Crystal record: RhNiAl2 (P4/mmm)

The starting structure is that of RhAl (Pm-3m), with half of the Rh replaced by Ni in one ordered arrangement.

Method
VASP relaxed the cell in PBE, with PBE PAW potentials (Al, Ni, Rh_pv), a 450 eV cutoff, Gaussian smearing of 0.1 eV. A copy was also relaxed with the machine-learned potential PET-OMat-S.

Computing times, on virtual CPUs of a shared server
Method | k-points | One run
PBE (VASP) | 13×13×7 | 46 s on 1 CPU
PET-OMat-S | n/a | under 1 s on 1 CPU
One run is the wall time to compute the 4-atom cell from scratch, at fixed geometry with those k-points, plus any analysis of its bands, orbitals and charges, which differs between methods.

The density of states is a broadened average over interpolated bands, and can be 20% or more from the value at the Fermi level itself. The properties listed below are for a state with no moment on Ni. The Fermi velocity is from interpolated bands, which at times puts it 10 to 20% too low.

Structure
{"space_group": "P4/mmm (No. 123)", "abc_angstrom": [2.959, 2.959, 5.871], "angles": [90, 90, 90], "sites": [["Al", "2g", 0, 0, 0.2603], ["Ni", "1d", 0.5, 0.5, 0.5], ["Rh", "1c", 0.5, 0.5, 0]]}

Properties
Formation energy (eV/atom): PBE gives −0.852, PET-OMat-S gives −0.848
Volume per atom (Å³): PBE gives 12.85, PET-OMat-S gives 12.81
Bulk modulus (GPa): PBE gives 176, PET-OMat-S gives 172
Density of states at E_F (states/eV per atom): PBE gives 0.44
Shear modulus (GPa): PBE gives 78, PET-OMat-S gives 74
Debye temperature from elasticity (K): PBE gives 476, PET-OMat-S gives 462
Highest phonon at Γ (cm⁻¹): PBE gives 385, PET-OMat-S gives 387
Mean Fermi velocity (10⁵ m/s): PBE gives 4.5

It has no band gap in PBE, and the states at the Fermi level are mainly Ni d and Rh d.

Stability
At 0 K, PBE finds no imaginary vibration at the zone centre.